Computed properties of Re3SnGe2 (P6/mmm)

This crystal was built from Mn3SnGe2 (P6/mmm) by replacing Mn by Re.

How was it computed?
The geometry is from r2SCAN (our DFT code, 500 eV cutoff) under symmetry constraints. Single-point runs followed with the hybrid HSE06 (VASP) and PBEsol+SOC (VASP). Values from PBEsol (our DFT code) follow a separate relaxation.

Computing times, on virtual CPUs of a shared AMD EPYC server
Method | k-points | One run
r2SCAN (our DFT code) | 8×8×10 | 34 s on 1 CPU
r2SCAN (GPAW) | 8×8×10 | not given
PBEsol (our DFT code) | 8×8×10 | 33 s on 1 CPU
PBEsol+SOC (VASP) | 8×8×10 | not given
rSCAN (GPAW) | 8×8×10 | not given
HSE12s (our DFT code) | 7×7×8 | 52 s on 6 CPUs
HSE06 (VASP) | 6×6×8 | not given
One run is the wall time to compute the 6-atom cell from scratch, at fixed geometry with those k-points, plus any analysis of its bands, orbitals and charges, which differs between methods. HSE06 (VASP) takes its exact exchange from every second k-point along each axis.

A machine-learned potential finds that this structure, once disturbed, distorts and gains at least 32 meV per atom. HSE06 tends to make a metal's bands too wide and its moments too large, so a GGA is often nearer to measurement. The density of states is a broadened average over interpolated bands, and can be 20% or more from the value at the Fermi level itself.

Where are the atoms?
The crystal is hexagonal (P6/mmm). Its primitive cell in POSCAR format:
Re3SnGe2
1.0
5.4777 0 0
-2.7388 4.7438 0
0 0 4.1772
Re Ge Sn
3 2 1
Direct
0.5 0 0
0.5 0.5 0
0 0.5 0
0.3333 0.6667 0.5
0.6667 0.3333 0.5
0 0 0

What does the calculation predict?
Property | Method and value
Formation energy (eV/atom) | r2SCAN gives 0.393, PBEsol gives 0.359
Volume per atom (Å³) | r2SCAN gives 18.09, PBEsol gives 17.92
Bulk modulus (GPa) | PBEsol gives 198
Density of states at E_F (states/eV per atom) | r2SCAN gives 0.77, HSE06 gives 0.56, PBEsol gives 0.83, PBEsol+SOC gives 0.89
Shear modulus (GPa) | PBEsol gives 67
Debye temperature from elasticity (K) | PBEsol gives 294

It has no band gap in r2SCAN, and the states at the Fermi level are mainly Re d. It has none in HSE12s or HSE06 either. The machine-learned potential SevenNet-l3i5 disagrees on the shear modulus, giving 21 GPa. The hybrid HSE06 in our DFT code has no result, as it relaxes the parent to another structure.

What is known of its stability?
At 0 K, r2SCAN finds it unstable, with imaginary vibration at the zone centre (down to 99i cm⁻¹). In r2SCAN it is unstable against its elements.